Relaxed structures: GeSiO4

One point defect at a time was put into GeSiO4: Si vacancy; Ge-on-Si antisite; Si-on-Ge antisite. The perfect cell has 36 atoms. Its lattice was held, and the atoms relaxed.

GeSiO4 (P21/c), relaxed in PBEsol (GPAW):
{"group": "P2_1/c", "cell": {"a": 5.133, "b": 4.333, "c": 5.135, "beta": 113.97}, "sites": [["Ge", "2a", 0, 0, 0], ["O", "4e", 0.163, 0.1817, 0.3609], ["O", "4e", 0.3583, 0.7021, 0.6653], ["Si", "2d", 0.5, 0, 0.5]]}

A neutral Si vacancy in GeSiO4 (P21/c), 36-atom cell, spin-polarized, relaxed in PBEsol (GPAW):
{"group": "P-1", "cell": {"a": 6.717, "b": 6.718, "c": 7.076, "alpha": 86.25, "beta": 86.23, "gamma": 79.71}, "sites": [["Ge", "1a", 0, 0, 0], ["Ge", "1c", 0, 0.5, 0], ["Ge", "2i", 0.334, 0.3318, 0.3352], ["Ge", "2i", 0.3433, 0.8381, 0.3249], ["O", "2i", 0.0495, 0.7463, 0.8852], ["O", "2i", 0.0772, 0.2784, 0.443], ["O", "2i", 0.0808, 0.8738, 0.2355], ["O", "2i", 0.114, 0.4246, 0.7573], ["O", "2i", 0.2159, 0.9116, 0.575], ["O", "2i", 0.2415, 0.0635, 0.8857], ["O", "2i", 0.2603, 0.4565, 0.0982], ["O", "2i", 0.2874, 0.5876, 0.4469], ["O", "2i", 0.3781, 0.0865, 0.228], ["O", "2i", 0.4003, 0.2111, 0.5733], ["O", "2i", 0.4122, 0.6149, 0.7729], ["O", "2i", 0.4498, 0.7336, 0.0986], ["Si", "1e", 0.5, 0.5, 0], ["Si", "2i", 0.1608, 0.1668, 0.667], ["Si", "2i", 0.1682, 0.6685, 0.6644]]}

A neutral Ge-on-Si antisite in GeSiO4 (P21/c), 36-atom cell, relaxed in PBEsol (GPAW):
36
Lattice="-2.0786 4.3327 4.6952 -5.1333 -4.3327 0.0079 3.0547 -4.3327 4.6873" pbc="T T T"
Ge -2.567 -2.166 0.004
Ge 0 0 0
O -3.67 -3.486 0.81
O -2.514 -1.266 1.652
O 0.076 -0.794 1.703
Ge -1.039 2.166 2.348
Si -3.623 -4.346 2.369
Ge -1.026 -2.177 2.374
Si -3.606 0 2.352
O -2.182 -3.543 3.004
O -2.178 0.81 3.021
O -4.683 -3.038 3.132
O 0.468 -3.043 3.125
O -3.594 -5.206 3.931
O -3.587 -0.854 3.938
O -1.021 -5.691 3.992
O -6.086 -1.371 4.045
O -0.953 -1.392 4.057
Ge -2.095 -4.322 4.696
Si -4.65 -2.156 4.692
Si 0.493 -2.177 4.698
Ge -2.062 -0.011 4.695
O 1.928 -2.962 5.345
O -3.205 -2.94 5.334
O -3.136 1.358 5.398
O -0.57 -3.479 5.453
O -0.563 0.873 5.459
O -4.626 -1.289 6.265
O 0.526 -1.295 6.258
O -1.979 -5.143 6.37
O -1.976 -0.79 6.387
Ge -3.132 -2.156 7.017
Si -0.534 0.013 7.021
O -4.233 -3.539 7.687
O -1.643 -3.067 7.739
O -0.487 -0.847 8.581

A neutral Si-on-Ge antisite in GeSiO4 (P21/c), 36-atom cell, relaxed in PBEsol (GPAW):
36
Lattice="-2.0786 4.3327 4.6952 -5.1333 -4.3327 0.0079 3.0547 -4.3327 4.6873" pbc="T T T"
Si -2.567 -2.166 0.004
Si 0 0 0
O -3.698 -3.483 0.73
O -2.555 -1.31 1.577
O 0.062 -0.767 1.616
Si -3.626 -4.328 2.326
Ge -1.036 -2.159 2.335
Ge -1.039 2.166 2.348
Si -3.606 0 2.352
O -2.182 -3.534 2.993
O -2.16 0.778 3.004
O -4.692 -3.037 3.131
O 0.466 -3.042 3.111
O -3.577 -5.21 3.911
O -3.579 -0.878 3.926
O -0.933 -5.686 4.035
O -0.938 -1.379 4.029
O -6.118 -1.338 4.063
Ge -2.086 -4.321 4.688
Si -4.667 -2.15 4.705
Si 0.51 -2.183 4.685
Ge -2.072 -0.011 4.703
O 1.961 -2.995 5.327
O -3.22 -2.953 5.361
O -3.224 1.353 5.356
O -0.578 -3.455 5.465
O -0.58 0.877 5.479
O -4.623 -1.29 6.279
O 0.535 -1.296 6.259
O -1.997 -5.111 6.387
O -1.975 -0.799 6.397
Ge -3.121 -2.174 7.056
Si -0.532 -0.005 7.064
O -4.219 -3.566 7.774
O -1.602 -3.022 7.813
O -0.459 -0.849 8.66
